Relaxed structures: TaV2Si6

In TaV2Si6, every Ta atom was replaced by Nb or Hf. Each began in the structure of TaV2Si6, and the atoms and the lattice relaxed within its symmetry.

TaV2Si6 (C222), relaxed in optB88-vdW (Quantum ESPRESSO):
{"group": "C222", "cell": {"a": 4.709, "b": 8.078, "c": 6.453}, "sites": [["Si", "4g", 0, 0.3379, 0], ["Si", "8l", 0.2384, 0.4159, 0.34], ["Ta", "2a", 0, 0, 0], ["V", "4k", 0.25, 0.25, 0.669]]}

TaV2Si6 (C222), relaxed in MS-PBEl (VASP):
{"group": "C222", "cell": {"a": 4.662, "b": 8.006, "c": 6.41}, "sites": [["Si", "4g", 0, 0.3382, 0], ["Si", "8l", 0.2383, 0.4164, 0.3396], ["Ta", "2a", 0, 0, 0], ["V", "4k", 0.25, 0.25, 0.6682]]}

TaV2Si6 (C222), relaxed in HISS (our DFT code):
{"group": "C222", "cell": {"a": 4.62, "b": 7.926, "c": 6.342}, "sites": [["Si", "4g", 0, 0.3388, 0], ["Si", "8l", 0.2372, 0.4148, 0.3409], ["Ta", "2a", 0, 0, 0], ["V", "4k", 0.25, 0.25, 0.6696]]}

TaV2Si6 (C222), relaxed in vdW-DF (SIESTA):
{"group": "C222", "cell": {"a": 4.753, "b": 8.153, "c": 6.519}, "sites": [["Si", "4g", 0, 0.3379, 0], ["Si", "8l", 0.2384, 0.4162, 0.3395], ["Ta", "2a", 0, 0, 0], ["V", "4k", 0.25, 0.25, 0.6685]]}

NbV2Si6 (C222), relaxed in r2SCAN+SOC (our DFT code):
{"group": "C222", "cell": {"a": 4.657, "b": 7.99, "c": 6.407}, "sites": [["Nb", "2a", 0, 0, 0], ["Si", "4g", 0, 0.3383, 0], ["Si", "8l", 0.2375, 0.4164, 0.3396], ["V", "4k", 0.25, 0.25, 0.6678]]}

NbV2Si6 (C222), relaxed in HISS (our DFT code):
{"group": "C222", "cell": {"a": 4.62, "b": 7.927, "c": 6.344}, "sites": [["Nb", "2a", 0, 0, 0], ["Si", "4g", 0, 0.3386, 0], ["Si", "8l", 0.2376, 0.4154, 0.3403], ["V", "4k", 0.25, 0.25, 0.6682]]}

HfV2Si6 (C222), relaxed in optB88-vdW (Quantum ESPRESSO):
{"group": "C222", "cell": {"a": 4.782, "b": 8.173, "c": 6.519}, "sites": [["Hf", "2a", 0, 0, 0], ["Si", "4g", 0, 0.3414, 0], ["Si", "8l", 0.2401, 0.4135, 0.3432], ["V", "4k", 0.25, 0.25, 0.6694]]}

HfV2Si6 (C222), relaxed in MS-PBEl (VASP):
{"group": "C222", "cell": {"a": 4.735, "b": 8.096, "c": 6.472}, "sites": [["Hf", "2a", 0, 0, 0], ["Si", "4g", 0, 0.3418, 0], ["Si", "8l", 0.2396, 0.414, 0.3427], ["V", "4k", 0.25, 0.25, 0.6693]]}

HfV2Si6 (C222), relaxed in r2SCAN+SOC (our DFT code):
{"group": "C222", "cell": {"a": 4.722, "b": 8.072, "c": 6.463}, "sites": [["Hf", "2a", 0, 0, 0], ["Si", "4g", 0, 0.3417, 0], ["Si", "8l", 0.2383, 0.4139, 0.3427], ["V", "4k", 0.25, 0.25, 0.6689]]}

HfV2Si6 (C222), relaxed in HSE06 (our DFT code):
{"group": "C222", "cell": {"a": 4.721, "b": 8.07, "c": 6.437}, "sites": [["Hf", "2a", 0, 0, 0], ["Si", "4g", 0, 0.3421, 0], ["Si", "8l", 0.2384, 0.4129, 0.3438], ["V", "4k", 0.25, 0.25, 0.669]]}

HfV2Si6 (C222), relaxed in HISS (our DFT code):
{"group": "C222", "cell": {"a": 4.702, "b": 8.027, "c": 6.396}, "sites": [["Hf", "2a", 0, 0, 0], ["Si", "4g", 0, 0.3425, 0], ["Si", "8l", 0.2372, 0.4123, 0.3442], ["V", "4k", 0.25, 0.25, 0.6692]]}

HfV2Si6 (C222), relaxed in vdW-DF (SIESTA):
{"group": "C222", "cell": {"a": 4.833, "b": 8.255, "c": 6.587}, "sites": [["Hf", "2a", 0, 0, 0], ["Si", "4g", 0, 0.3419, 0], ["Si", "8l", 0.2398, 0.4138, 0.343], ["V", "4k", 0.25, 0.25, 0.6695]]}
